Tetragonal Zn12In from first principles

The starting structure is a calculated one from the Alexandria database (agm005539985).

r2SCAN: meta-GGA DFT (our DFT code), gave the structure
PET-OMat-S: machine-learned potential, relaxed for itself

Computing times, on virtual CPUs of a shared AMD EPYC server
Method | k-points | One run
r2SCAN (our DFT code) | 7×7×7 | 84 s on 1 CPU
r2SCAN (VASP) | 7×7×7 | not given
MVS (VASP) | 7×7×7 | not given
r2SCAN (our DFT code, second run) | 7×7×7 | 65 s on 1 CPU
HSE06 (our DFT code) | 7×7×7 | 74 s on 16 CPUs
PET-OMat-S | n/a | under 1 s on 1 CPU
One run is the wall time to compute the 13-atom cell from scratch, at fixed geometry with those k-points, plus any analysis of its bands, orbitals and charges, which differs between methods.

The density of states is a broadened average over interpolated bands, and can be 20% or more from the value at the Fermi level itself. The k-mesh alone can make changes of about 3% in the density of states, so its trend here is hardly resolved.

data_Zn12In
_symmetry_space_group_name_H-M 'I4/mmm'
_symmetry_Int_Tables_number 139
_cell_length_a 8.925
_cell_length_b 8.925
_cell_length_c 5.092
_cell_angle_alpha 90
_cell_angle_beta 90
_cell_angle_gamma 90
loop_
_atom_site_label
_atom_site_fract_x
_atom_site_fract_y
_atom_site_fract_z
Zn1 0.25 0.25 0.25
Zn2 0 0.3533 0
Zn3 0 0.2219 0.5
In1 0 0 0

Formation energy (eV/atom): r2SCAN gives 0.075, PET-OMat-S gives 0.048
Bulk modulus (GPa): PET-OMat-S gives 60
Density of states within 0.4 eV of E_F (states/eV per atom): r2SCAN gives 0.30

At 0 K, PET-OMat-S finds no imaginary vibration at the zone centre. In r2SCAN it is unstable against its elements.